Relaxed structures: BaMgZn2

In BaMgZn2, every Ba atom was replaced by Sr or La. Each began in the structure of BaMgZn2, and the atoms and the lattice relaxed within its symmetry.

BaMgZn2 (Amm2), relaxed in PBEsol (our DFT code):
{"group": "Amm2", "cell": {"a": 4.318, "b": 3.988, "c": 12.27}, "sites": [["Ba", "2a", 0, 0, 0.0019], ["Mg", "2b", 0.5, 0, 0.2896], ["Zn", "2a", 0, 0, 0.7314], ["Zn", "2b", 0.5, 0, 0.6297]]}

BaMgZn2 (Amm2), relaxed in optPBE-vdW (VASP):
{"group": "Amm2", "cell": {"a": 4.403, "b": 4.09, "c": 12.558}, "sites": [["Ba", "2a", 0, 0, 0.0013], ["Mg", "2b", 0.5, 0, 0.2887], ["Zn", "2a", 0, 0, 0.734], ["Zn", "2b", 0.5, 0, 0.6286]]}

BaMgZn2 (Amm2), relaxed in r2SCAN+SOC (our DFT code):
{"group": "Amm2", "cell": {"a": 4.339, "b": 4.071, "c": 12.541}, "sites": [["Ba", "2a", 0, 0, 0.002], ["Mg", "2b", 0.5, 0, 0.2849], ["Zn", "2a", 0, 0, 0.7315], ["Zn", "2b", 0.5, 0, 0.6341]]}

BaMgZn2 (Amm2), relaxed in HSEsol (our DFT code):
{"group": "Amm2", "cell": {"a": 4.325, "b": 3.889, "c": 12.779}, "sites": [["Ba", "2a", 0, 0, 0.9989], ["Mg", "2b", 0.5, 0, 0.2918], ["Zn", "2a", 0, 0, 0.7313], ["Zn", "2b", 0.5, 0, 0.6306]]}

BaMgZn2 (Amm2), relaxed in HSE06 (our DFT code):
{"group": "Amm2", "cell": {"a": 4.386, "b": 3.976, "c": 12.914}, "sites": [["Ba", "2a", 0, 0, 0.9992], ["Mg", "2b", 0.5, 0, 0.2906], ["Zn", "2a", 0, 0, 0.732], ["Zn", "2b", 0.5, 0, 0.6308]]}

BaMgZn2 (Amm2), relaxed in WC (SIESTA):
{"group": "Amm2", "cell": {"a": 4.309, "b": 3.955, "c": 11.857}, "sites": [["Ba", "2a", 0, 0, 0.0023], ["Mg", "2b", 0.5, 0, 0.2932], ["Zn", "2a", 0, 0, 0.7304], ["Zn", "2b", 0.5, 0, 0.6267]]}

SrMgZn2 (Amm2), relaxed in PBEsol (our DFT code):
{"group": "Amm2", "cell": {"a": 4.279, "b": 3.918, "c": 11.509}, "sites": [["Mg", "2b", 0.5, 0, 0.2978], ["Sr", "2a", 0, 0, 0.0053], ["Zn", "2a", 0, 0, 0.731], ["Zn", "2b", 0.5, 0, 0.6185]]}

SrMgZn2 (Amm2), relaxed in optPBE-vdW (VASP):
{"group": "Amm2", "cell": {"a": 4.357, "b": 4.003, "c": 11.736}, "sites": [["Mg", "2b", 0.5, 0, 0.2971], ["Sr", "2a", 0, 0, 0.0053], ["Zn", "2a", 0, 0, 0.7337], ["Zn", "2b", 0.5, 0, 0.6164]]}

SrMgZn2 (Amm2), relaxed in r2SCAN+SOC (our DFT code):
{"group": "Amm2", "cell": {"a": 4.293, "b": 3.961, "c": 11.73}, "sites": [["Mg", "2b", 0.5, 0, 0.2945], ["Sr", "2a", 0, 0, 0.005], ["Zn", "2a", 0, 0, 0.7311], ["Zn", "2b", 0.5, 0, 0.622]]}

SrMgZn2 (Amm2), relaxed in HSEsol (our DFT code):
{"group": "Amm2", "cell": {"a": 4.315, "b": 3.775, "c": 12.031}, "sites": [["Mg", "2b", 0.5, 0, 0.3011], ["Sr", "2a", 0, 0, 0.001], ["Zn", "2a", 0, 0, 0.7299], ["Zn", "2b", 0.5, 0, 0.6205]]}

SrMgZn2 (Amm2), relaxed in HSE06 (our DFT code):
{"group": "Amm2", "cell": {"a": 4.367, "b": 3.825, "c": 12.21}, "sites": [["Mg", "2b", 0.5, 0, 0.3009], ["Sr", "2a", 0, 0, 0.0006], ["Zn", "2a", 0, 0, 0.7305], ["Zn", "2b", 0.5, 0, 0.6206]]}

SrMgZn2 (Amm2), relaxed in WC (SIESTA):
{"group": "Amm2", "cell": {"a": 4.243, "b": 3.892, "c": 11.376}, "sites": [["Mg", "2b", 0.5, 0, 0.2986], ["Sr", "2a", 0, 0, 0.0053], ["Zn", "2a", 0, 0, 0.7317], ["Zn", "2b", 0.5, 0, 0.617]]}

LaMgZn2 (Amm2), unstable to distortion according to a learned potential, relaxed in PBEsol (our DFT code):
{"group": "Amm2", "cell": {"a": 4.423, "b": 3.724, "c": 10.951}, "sites": [["La", "2a", 0, 0, 0.0087], ["Mg", "2b", 0.5, 0, 0.3045], ["Zn", "2a", 0, 0, 0.7296], ["Zn", "2b", 0.5, 0, 0.6098]]}

LaMgZn2 (Amm2), unstable to distortion according to a learned potential, relaxed in optPBE-vdW (VASP):
{"group": "Amm2", "cell": {"a": 4.507, "b": 3.839, "c": 11.09}, "sites": [["La", "2a", 0, 0, 0.01], ["Mg", "2b", 0.5, 0, 0.3036], ["Zn", "2a", 0, 0, 0.7317], ["Zn", "2b", 0.5, 0, 0.6073]]}

LaMgZn2 (Amm2), unstable to distortion according to a learned potential, relaxed in r2SCAN+SOC (our DFT code):
{"group": "Amm2", "cell": {"a": 4.451, "b": 3.835, "c": 10.995}, "sites": [["La", "2a", 0, 0, 0.0106], ["Mg", "2b", 0.5, 0, 0.3014], ["Zn", "2a", 0, 0, 0.7291], ["Zn", "2b", 0.5, 0, 0.6115]]}

LaMgZn2 (Amm2), unstable to distortion according to a learned potential, relaxed in HSEsol (our DFT code):
{"group": "Amm2", "cell": {"a": 4.49, "b": 3.832, "c": 10.795}, "sites": [["La", "2a", 0, 0, 0.0118], ["Mg", "2b", 0.5, 0, 0.3041], ["Zn", "2a", 0, 0, 0.728], ["Zn", "2b", 0.5, 0, 0.6086]]}

LaMgZn2 (Amm2), unstable to distortion according to a learned potential, relaxed in HSE06 (our DFT code):
{"group": "Amm2", "cell": {"a": 4.543, "b": 3.881, "c": 10.913}, "sites": [["La", "2a", 0, 0, 0.0122], ["Mg", "2b", 0.5, 0, 0.3039], ["Zn", "2a", 0, 0, 0.7283], ["Zn", "2b", 0.5, 0, 0.6081]]}

LaMgZn2 (Amm2), unstable to distortion according to a learned potential, relaxed in WC (SIESTA):
{"group": "Amm2", "cell": {"a": 4.364, "b": 3.66, "c": 11.061}, "sites": [["La", "2a", 0, 0, 0.0064], ["Mg", "2b", 0.5, 0, 0.3053], ["Zn", "2a", 0, 0, 0.7305], ["Zn", "2b", 0.5, 0, 0.6103]]}
